InAlNSb (P3m1)

This crystal was derived from InAlAsSb (P3m1; itself made from InAs by substitution) by replacing As by N.

We optimised the atoms and lattice with plane-wave PBEsol in VASP, keeping the symmetry. We then ran r2SCAN+D3(BJ) (VASP) on the result. For comparison we relaxed it with the machine-learned potential PET-OMat-S.

Computing times, on virtual CPUs of a shared server
Method | k-points | One run
PBEsol (VASP) | 10×10×5 | 71 s on 1 CPU
r2SCAN+D3(BJ) (VASP) | 10×10×5 | 2.4 min on 1 CPU
PET-OMat-S | n/a | under 1 s on 1 CPU
One run is the wall time to compute the 4-atom cell from scratch, at fixed geometry with those k-points, plus any analysis of its bands, orbitals and charges, which differs between methods.

The density of states is a broadened average over interpolated bands, and can be 20% or more from the value at the Fermi level itself. PBEsol: This metal's shear constants change too much with the k-mesh or smearing to give. The Fermi velocity is from interpolated bands, which at times puts it 10 to 20% too low.

{"space_group": "P3m1 (No. 156)", "abc_angstrom": [3.878, 3.878, 6.56], "angles": [90, 90, 120], "sites": [["Al", "1a", 0, 0, 0.075], ["N", "1a", 0, 0, 0.359], ["In", "1b", 0.3333, 0.6667, 0.442], ["Sb", "1b", 0.3333, 0.6667, 0.875]]}

At 0 K, PBEsol finds no imaginary vibration at the zone centre.

Formation energy (eV/atom): PBEsol gives −0.007, PET-OMat-S gives −0.011
Volume per atom (Å³): PBEsol gives 21.36, PET-OMat-S gives 22.20
Bulk modulus (GPa): PBEsol gives 71, PET-OMat-S gives 65
Density of states at E_F (states/eV per atom): PBEsol gives 0.23, r2SCAN+D3(BJ) gives 0.19
Highest phonon at Γ (cm⁻¹): PBEsol gives 664, PET-OMat-S gives 642
Mean Fermi velocity (10⁵ m/s): PBEsol gives 4.4, r2SCAN+D3(BJ) gives 5.2

It has no band gap in PBEsol. With 13×13×7 k-points in place of 10×10×5, PBEsol gives a mean Fermi velocity of 5.0 × 10⁵ m/s.